Relaxed structures: KBiHf2O6

Hydrostatic pressure was applied to KBiHf2O6. The atoms and the lattice relaxed at each pressure.

KBiHf2O6 (Amm2), at 5 GPa, relaxed in PBEsol (VASP):
{"group": "Amm2", "cell": {"a": 8.156, "b": 5.697, "c": 5.808}, "sites": [["Bi", "2b", 0.5, 0, 0.0862], ["Hf", "4c", 0.2447, 0, 0.5032], ["K", "2a", 0, 0, 0.0049], ["O", "2a", 0, 0, 0.4956], ["O", "2b", 0.5, 0, 0.4628], ["O", "8f", 0.2743, 0.2348, 0.2259]]}

KBiHf2O6 (Amm2), at 5 GPa, relaxed in r2SCAN (VASP):
{"group": "Amm2", "cell": {"a": 8.166, "b": 5.709, "c": 5.826}, "sites": [["Bi", "2b", 0.5, 0, 0.0886], ["Hf", "4c", 0.2444, 0, 0.5033], ["K", "2a", 0, 0, 0.0031], ["O", "2a", 0, 0, 0.4962], ["O", "2b", 0.5, 0, 0.4625], ["O", "8f", 0.2741, 0.235, 0.2257]]}

KBiHf2O6 (Amm2), at 10 GPa, relaxed in PBEsol (VASP):
{"group": "Amm2", "cell": {"a": 8.095, "b": 5.653, "c": 5.737}, "sites": [["Bi", "2b", 0.5, 0, 0.0809], ["Hf", "4c", 0.2446, 0, 0.5038], ["K", "2a", 0, 0, 0.0042], ["O", "2a", 0, 0, 0.4953], ["O", "2b", 0.5, 0, 0.4638], ["O", "8f", 0.2747, 0.2344, 0.227]]}

KBiHf2O6 (Amm2), at 10 GPa, relaxed in r2SCAN (VASP):
{"group": "Amm2", "cell": {"a": 8.107, "b": 5.664, "c": 5.757}, "sites": [["Bi", "2b", 0.5, 0, 0.0837], ["Hf", "4c", 0.2443, 0, 0.5037], ["K", "2a", 0, 0, 0.0025], ["O", "2a", 0, 0, 0.496], ["O", "2b", 0.5, 0, 0.4635], ["O", "8f", 0.2745, 0.2347, 0.2267]]}

KBiHf2O6 (Amm2), at 15 GPa, relaxed in PBEsol (VASP):
{"group": "Amm2", "cell": {"a": 8.04, "b": 5.613, "c": 5.675}, "sites": [["Bi", "2b", 0.5, 0, 0.0761], ["Hf", "4c", 0.2446, 0, 0.5046], ["K", "2a", 0, 0, 0.0039], ["O", "2a", 0, 0, 0.4946], ["O", "2b", 0.5, 0, 0.4648], ["O", "8f", 0.2752, 0.2339, 0.2278]]}

KBiHf2O6 (Amm2), at 15 GPa, relaxed in r2SCAN (VASP):
{"group": "Amm2", "cell": {"a": 8.053, "b": 5.625, "c": 5.697}, "sites": [["Bi", "2b", 0.5, 0, 0.0792], ["Hf", "4c", 0.2443, 0, 0.5042], ["K", "2a", 0, 0, 0.0022], ["O", "2a", 0, 0, 0.4956], ["O", "2b", 0.5, 0, 0.4644], ["O", "8f", 0.2749, 0.2344, 0.2275]]}
